Relaxed structures: HfOsAs

Films of HfOsAs with (10-10) faces were cut to different thicknesses. Each has the bulk's composition, and bare surfaces. The in-plane lattice was held at the bulk's, and all atoms relaxed.

HfOsAs (P-62m), relaxed in PBEsol:
{"group": "P-62m", "cell": {"a": 6.509, "c": 3.93}, "sites": [["As", "1a", 0, 0, 0], ["As", "2d", "1/3", "2/3", 0.5], ["Hf", "3f", 0, 0.5797, 0], ["Os", "3g", 0, 0.2455, 0.5]]}

HfOsAs (P-62m), relaxed in r2SCAN:
{"group": "P-62m", "cell": {"a": 6.536, "c": 3.953}, "sites": [["As", "1a", 0, 0, 0], ["As", "2d", "1/3", "2/3", 0.5], ["Hf", "3f", 0, 0.5795, 0], ["Os", "3g", 0, 0.2464, 0.5]]}

The (10-10) surface of HfOsAs (P-62m), 5.6 Å film, relaxed in PBEsol:
9
Lattice="6.5089 0 0 0 3.9303 0 0 0 17.7388" pbc="T T F"
Hf 4.548 0.136 6.76
As 0.125 1.961 6.781
Os 2.569 1.73 7.465
Hf 0.38 0.17 8.869
Os 4.955 2.223 8.869
As 2.961 3.71 8.869
Os 2.569 1.73 10.273
Hf 4.548 0.136 10.978
As 0.125 1.961 10.958

The (10-10) surface of HfOsAs (P-62m), 5.6 Å film, relaxed in r2SCAN:
9
Lattice="6.5363 0 0 0 3.9525 0 0 0 17.7388" pbc="T T F"
Hf 4.566 0.143 6.76
As 0.128 1.958 6.759
Os 2.585 1.724 7.462
Hf 0.378 0.202 8.869
Os 4.984 2.266 8.869
As 2.958 3.715 8.869
Os 2.585 1.724 10.277
Hf 4.566 0.143 10.978
As 0.128 1.958 10.979

The (10-10) surface of HfOsAs (P-62m), 11.3 Å film, relaxed in PBEsol (doubtful: the cells may differ in a second way, such as a distortion that only some of them made, so their differences needn't come from the stated change):
18
Lattice="6.5089 0 0 0 3.9303 0 0 0 23.3758" pbc="T T F"
Hf 4.44 0.001 6.718
As 0.112 1.964 6.777
Os 2.605 1.962 7.442
Hf 0.4 0.002 8.792
Os 4.917 1.97 8.844
As 3.073 3.928 8.961
Os 2.511 1.962 10.298
As 0.07 1.966 10.732
Hf 4.654 0 11.2
Hf 1.399 0 12.176
As 3.324 1.966 12.644
Os 5.766 1.962 13.078
As 6.327 3.928 14.415
Os 1.662 1.97 14.532
Hf 3.655 0.002 14.583
Os 5.859 1.962 15.934
As 3.366 1.964 16.599
Hf 1.186 0.001 16.658

The (10-10) surface of HfOsAs (P-62m), 11.3 Å film, relaxed in r2SCAN (doubtful: the cells may differ in a second way, such as a distortion that only some of them made, so their differences needn't come from the stated change):
18
Lattice="6.5363 0 0 0 3.9525 0 0 0 23.3758" pbc="T T F"
As 0.122 1.977 6.745
Hf 4.436 3.949 6.685
Os 2.642 1.982 7.412
Os 4.949 1.97 8.835
Hf 0.377 3.949 8.766
As 3.067 0.006 8.951
Os 2.528 1.983 10.296
As 0.08 1.973 10.731
Hf 4.675 3.951 11.19
Hf 1.407 3.951 12.186
As 3.348 1.973 12.645
Os 5.796 1.983 13.079
As 6.335 0.006 14.424
Os 1.681 1.97 14.541
Hf 3.646 3.949 14.61
Os 5.91 1.982 15.963
As 3.39 1.977 16.63
Hf 1.168 3.949 16.691

The (10-10) surface of HfOsAs (P-62m), 16.9 Å film, relaxed in PBEsol:
27
Lattice="6.5089 0 0 0 3.9303 0 0 0 29.0127" pbc="T T F"
Hf 4.484 0.092 6.754
As 0.105 1.949 6.773
Os 2.554 1.81 7.469
Hf 0.398 0.073 8.812
Os 4.91 2.129 8.836
As 3.048 3.812 8.938
Os 2.505 1.831 10.292
As 0.049 2.005 10.741
Hf 4.635 0.038 11.207
Hf 1.387 0.013 12.168
As 3.29 2.008 12.638
Os 5.742 1.984 13.116
Hf 3.78 0.033 14.506
Os 1.626 1.835 14.506
As 6.488 3.912 14.506
Os 5.742 1.984 15.897
As 3.29 2.008 16.375
Hf 1.387 0.013 16.845
Hf 4.635 0.038 17.806
As 0.049 2.005 18.271
Os 2.505 1.831 18.721
As 3.048 3.812 20.075
Hf 0.398 0.073 20.2
Os 4.91 2.129 20.177
Os 2.554 1.81 21.544
As 0.105 1.949 22.24
Hf 4.484 0.092 22.258

The (10-10) surface of HfOsAs (P-62m), 16.9 Å film, relaxed in r2SCAN:
27
Lattice="6.5363 0 0 0 3.9525 0 0 0 29.0127" pbc="T T F"
Hf 4.517 0.125 6.731
As 0.113 1.958 6.727
Os 2.565 1.78 7.445
Hf 0.386 0.1 8.785
Os 4.941 2.178 8.809
As 3.033 3.79 8.896
Os 2.527 1.796 10.28
As 0.057 2.033 10.728
Hf 4.646 0.056 11.178
Hf 1.393 0.021 12.161
As 3.306 2.041 12.63
Os 5.763 1.993 13.106
Hf 3.797 0.052 14.506
Os 1.641 1.785 14.506
As 6.506 3.922 14.506
Os 5.763 1.993 15.907
As 3.306 2.041 16.382
Hf 1.393 0.021 16.852
Hf 4.646 0.056 17.835
As 0.057 2.033 18.285
Os 2.527 1.796 18.732
As 3.033 3.79 20.117
Hf 0.386 0.1 20.228
Os 4.941 2.178 20.203
Os 2.565 1.78 21.568
Hf 4.517 0.125 22.282
As 0.113 1.958 22.286

The (10-10) surface of HfOsAs (P-62m), 22.5 Å film, relaxed in PBEsol (doubtful: the cells may differ in a second way, such as a distortion that only some of them made, so their differences needn't come from the stated change):
36
Lattice="6.5089 0 0 0 3.9303 0 0 0 34.6497" pbc="T T F"
Hf 4.42 0.001 6.727
As 0.087 1.963 6.776
Os 2.567 1.957 7.445
Hf 0.394 0.004 8.794
Os 4.894 1.978 8.838
As 3.077 3.925 8.976
Os 2.48 1.959 10.288
As 0.037 1.966 10.734
Hf 4.645 0.001 11.231
Hf 1.378 0 12.162
As 3.284 1.967 12.63
Os 5.739 1.965 13.114
Hf 3.788 0.001 14.505
Os 1.621 1.963 14.501
As 0.01 3.93 14.526
Os 5.732 1.965 15.888
As 3.275 1.966 16.385
Hf 1.39 0.001 16.877
Hf 4.645 0.001 17.772
As 0.02 1.966 18.265
Os 2.478 1.965 18.762
Hf 0.534 0.001 20.145
Os 4.875 1.963 20.149
As 3.265 3.93 20.124
Os 2.484 1.965 21.536
As 0.029 1.967 22.019
Hf 4.632 0 22.488
Hf 1.39 0.001 23.419
As 3.292 1.966 23.916
Os 5.734 1.959 24.362
As 6.331 3.925 25.674
Os 1.64 1.978 25.811
Hf 3.648 0.004 25.856
Os 5.822 1.957 27.204
Hf 1.166 0.001 27.923
As 3.341 1.963 27.874

The (10-10) surface of HfOsAs (P-62m), 22.5 Å film, relaxed in r2SCAN:
36
Lattice="6.5363 0 0 0 3.9525 0 0 0 34.6497" pbc="T T F"
Hf 4.506 0.098 6.714
As 0.107 1.943 6.711
Os 2.566 1.771 7.426
Hf 0.38 0.095 8.771
Os 4.939 2.16 8.798
As 3.029 3.784 8.885
Os 2.523 1.791 10.264
As 0.05 2.035 10.719
Hf 4.64 0.05 11.173
Hf 1.401 0.02 12.129
As 3.297 2.036 12.625
Os 5.75 1.927 13.096
Hf 3.804 0.033 14.508
Os 1.627 1.845 14.497
As 6.534 3.943 14.471
Os 5.743 2.13 15.898
As 3.285 1.987 16.386
Hf 1.377 0.019 16.855
Hf 4.645 0.019 17.795
As 0.017 1.987 18.264
Os 2.474 2.13 18.751
Hf 0.536 0.033 20.142
Os 4.895 1.845 20.153
As 3.266 3.943 20.178
Os 2.482 1.927 21.554
As 0.029 2.036 22.025
Hf 4.669 0.02 22.521
Hf 1.372 0.05 23.477
As 3.318 2.035 23.931
Os 5.791 1.791 24.386
As 6.298 3.784 25.764
Hf 3.648 0.095 25.879
Os 1.67 2.16 25.851
Os 5.834 1.771 27.224
Hf 1.237 0.098 27.935
As 3.375 1.943 27.939
